Relaxed structures: Cd8S5SeTe2

One point defect at a time was put into Cd8S5SeTe2: Cd vacancy (site 1 of 6); Te vacancy; Se-on-Te antisite. The perfect cell has 32 atoms. Its lattice was held, and the atoms relaxed.

A neutral Cd vacancy (site 1 of 6) in Cd8S5SeTe2 (Pmm2), 32-atom cell, spin-polarized, relaxed in r2SCAN:
{"group": "Amm2", "cell": {"a": 8.641, "b": 8.641, "c": 24.039}, "sites": [["Cd", "2a", 0, 0, 0.2402], ["Cd", "2a", 0, 0, 0.5214], ["Cd", "2a", 0, 0, 0.7387], ["Cd", "2b", 0.5, 0, 0.0107], ["Cd", "2b", 0.5, 0, 0.2457], ["Cd", "2b", 0.5, 0, 0.5149], ["Cd", "2b", 0.5, 0, 0.7434], ["Cd", "8f", 0.2419, 0.2481, 0.126], ["Cd", "8f", 0.2576, 0.2373, 0.8659], ["S", "4c", 0.2539, 0, 0.6846], ["S", "4c", 0.2541, 0, 0.1862], ["S", "4d", 0, 0.2431, 0.0675], ["S", "4e", 0.5, 0.2474, 0.8051], ["S", "4e", 0.5, 0.2481, 0.0703], ["Se", "4d", 0, 0.2487, 0.8047], ["Te", "4c", 0.2211, 0, 0.9456], ["Te", "4c", 0.2471, 0, 0.4387]]}

A neutral Cd vacancy (site 1 of 6) in Cd8S5SeTe2 (Pmm2), 32-atom cell, spin-polarized, relaxed in PBEsol:
{"group": "Amm2", "cell": {"a": 8.551, "b": 8.548, "c": 23.878}, "sites": [["Cd", "2a", 0, 0, 0.2611], ["Cd", "2a", 0, 0, 0.4787], ["Cd", "2a", 0, 0, 0.7597], ["Cd", "2b", 0.5, 0, 0.2565], ["Cd", "2b", 0.5, 0, 0.4858], ["Cd", "2b", 0.5, 0, 0.7537], ["Cd", "2b", 0.5, 0, 0.9903], ["Cd", "8f", 0.2414, 0.2481, 0.8745], ["Cd", "8f", 0.2575, 0.2356, 0.1334], ["S", "4c", 0.2537, 0, 0.3158], ["S", "4c", 0.2544, 0, 0.8139], ["S", "4d", 0, 0.2401, 0.9338], ["S", "4e", 0.5, 0.2467, 0.1943], ["S", "4e", 0.5, 0.2479, 0.9302], ["Se", "4d", 0, 0.2486, 0.195], ["Te", "4c", 0.2152, 0, 0.0532], ["Te", "4c", 0.2462, 0, 0.5614]]}

A neutral Te vacancy in Cd8S5SeTe2 (Pmm2), 32-atom cell, relaxed in r2SCAN:
31
Lattice="8.6415 0 0 0 8.6413 0 -4.3207 0 12.0195" pbc="T T T"
Cd 4.321 3.907 0.277
Te 0 6.443 1.476
Te 4.321 6.472 1.521
Te 0 2.174 1.631
Cd 2.73 2.411 2.863
Cd 5.911 2.411 2.863
Cd 2.129 6.542 3.307
Cd 6.512 6.542 3.307
Se 2.24 0.208 4.598
Se 6.401 0.208 4.598
S 2.217 4.342 4.627
S 6.425 4.342 4.627
Cd 0 4.288 5.979
Cd 0 0.087 6.069
Cd 4.321 4.338 6.115
Cd 4.321 8.63 6.252
S 0 2.216 7.522
S 0 6.475 7.457
S 4.321 2.214 7.604
S 4.321 6.431 7.639
Cd -2.134 2.217 8.952
Cd 2.134 2.217 8.952
Cd -2.103 6.349 8.976
Cd 2.103 6.349 8.976
S -2.188 8.625 10.301
S 2.188 8.625 10.301
S -2.033 4.244 10.525
S 2.033 4.244 10.525
Cd 0 8.276 11.456
Cd 4.321 4.216 11.741
Cd 4.321 0.044 11.83

A neutral Te vacancy in Cd8S5SeTe2 (Pmm2), 32-atom cell, relaxed in PBEsol:
31
Lattice="8.5482 0 0 0 8.5512 0 -4.2741 0 11.9391" pbc="T T T"
Cd 4.274 3.86 0.276
Te 0 6.368 1.463
Te 4.274 6.395 1.511
Te 0 2.149 1.636
Cd 2.705 2.397 2.837
Cd 5.844 2.397 2.837
Cd 2.106 6.474 3.281
Cd 6.442 6.474 3.281
Se 2.217 0.215 4.555
Se 6.332 0.215 4.555
S 2.192 4.298 4.594
S 6.356 4.298 4.594
Cd 0 4.248 5.943
Cd 0 0.084 6.024
Cd 4.274 4.296 6.073
Cd 4.274 8.534 6.203
S 0 6.41 7.408
S 0 2.191 7.469
S 4.274 2.187 7.546
S 4.274 6.365 7.59
Cd -2.113 2.192 8.892
Cd 2.113 2.192 8.892
Cd -2.079 6.285 8.924
Cd 2.079 6.285 8.924
S -2.171 8.537 10.236
S 2.171 8.537 10.236
S -2.011 4.195 10.459
S 2.011 4.195 10.459
Cd 0 8.193 11.387
Cd 4.274 4.161 11.665
Cd 4.274 0.044 11.759

A neutral Se-on-Te antisite in Cd8S5SeTe2 (Pmm2), 32-atom cell, relaxed in r2SCAN:
32
Lattice="8.6415 0 0 0 8.6413 0 -4.3207 0 12.0195" pbc="T T T"
Te 0 2.173 1.466
Se 4.321 2.178 1.461
Te 0 6.469 1.465
Te 4.321 6.471 1.466
Cd 2.251 2.229 3.142
Cd 6.39 2.229 3.142
Cd 2.163 6.412 3.244
Cd 6.479 6.412 3.244
Se 2.186 0.024 4.667
Se 6.456 0.024 4.667
S 2.184 4.295 4.689
S 6.458 4.295 4.689
Cd 0 4.3 6.076
Cd 4.321 4.33 6.138
Cd 0 0.017 6.17
Cd 4.321 8.627 6.239
S 0 2.184 7.537
S 0 6.457 7.507
S 4.321 2.184 7.565
S 4.321 6.453 7.6
Cd -2.153 2.167 8.934
Cd 2.153 2.167 8.934
Cd -2.123 6.474 8.957
Cd 2.123 6.474 8.957
S -2.132 0.013 10.343
S 2.132 0.013 10.343
S -2.132 4.308 10.345
S 2.132 4.308 10.345
Cd 4.321 0.002 11.712
Cd 4.321 4.32 11.693
Cd 0 0.087 11.818
Cd 0 4.24 11.798

A neutral Se-on-Te antisite in Cd8S5SeTe2 (Pmm2), 32-atom cell, relaxed in PBEsol:
32
Lattice="8.5482 0 0 0 8.5512 0 -4.2741 0 11.9391" pbc="T T T"
Te 0 2.151 1.456
Se 4.274 2.157 1.451
Te 0 6.401 1.456
Te 4.274 6.404 1.456
Cd 2.226 2.209 3.12
Cd 6.322 2.209 3.12
Cd 2.139 6.341 3.22
Cd 6.409 6.341 3.22
Se 2.162 0.023 4.629
Se 6.387 0.023 4.629
S 2.159 4.25 4.657
S 6.389 4.25 4.657
Cd 0 4.256 6.037
Cd 0 0.017 6.128
Cd 4.274 4.284 6.095
Cd 4.274 8.536 6.194
S 0 2.161 7.488
S 4.274 2.16 7.513
S 0 6.39 7.457
S 4.274 6.386 7.547
Cd -2.131 2.143 8.877
Cd 2.131 2.143 8.877
Cd -2.101 6.408 8.898
Cd 2.101 6.408 8.898
S -2.109 0.012 10.278
S 2.109 0.012 10.278
S -2.11 4.264 10.278
S 2.11 4.264 10.278
Cd 4.274 0.002 11.637
Cd 4.274 4.275 11.617
Cd 0 0.086 11.741
Cd 0 4.199 11.718
